Computed properties of TaNb3Al12 (Pmmm)

The starting structure is that of TiTaAl6 (P4/mmm), with half of the Ta replaced by Nb and Ti replaced by Nb in one ordered arrangement.

VASP relaxed the cell in PBE, with PBE PAW potentials (Al, Nb_sv, Ta_pv), a 500 eV cutoff, Gaussian smearing of 0.1 eV. A copy was also relaxed with the machine-learned potential SevenNet-l3i5.

Computing times, on virtual CPUs of a shared server
Method | k-points | One run
PBE (VASP) | 9×4×4 | not given
r2SCAN (GPAW) | 9×4×4 | 3.7 min on 8 CPUs
SevenNet-l3i5 | n/a | 1.1 s on 1 CPU
One run is the wall time to compute the 16-atom cell from scratch, at fixed geometry with those k-points, plus any analysis of its bands, orbitals and charges, which differs between methods.

The density of states is a broadened average over interpolated bands, and can be 20% or more from the value at the Fermi level itself.

Method | Formation energy (eV/atom) | Bulk modulus (GPa) | Density of states within 0.4 eV of E_F (states/eV per atom)
PBE | −0.404 | n/a | 0.16
SevenNet-l3i5 | −0.412 | 133 | n/a

At 0 K, SevenNet-l3i5 finds no imaginary vibration in a supercell of 32 atoms.

The crystal is orthorhombic (Pmmm). Its primitive cell in extended XYZ format, in Å:
16
Lattice="3.8514 0 0 0 7.7053 0 0 0 8.6168" pbc="T T T"
Al 1.926 5.774 0
Al 0 0 4.308
Al 1.926 0 6.468
Al 0 5.781 2.152
Al 0 5.781 6.465
Al 1.926 0 2.149
Al 1.926 1.932 0
Al 0 3.853 4.308
Al 1.926 3.853 6.463
Al 0 1.924 2.152
Al 0 1.924 6.465
Al 1.926 3.853 2.154
Nb 1.926 5.779 4.308
Nb 1.926 1.926 4.308
Nb 0 3.853 0
Ta 0 0 0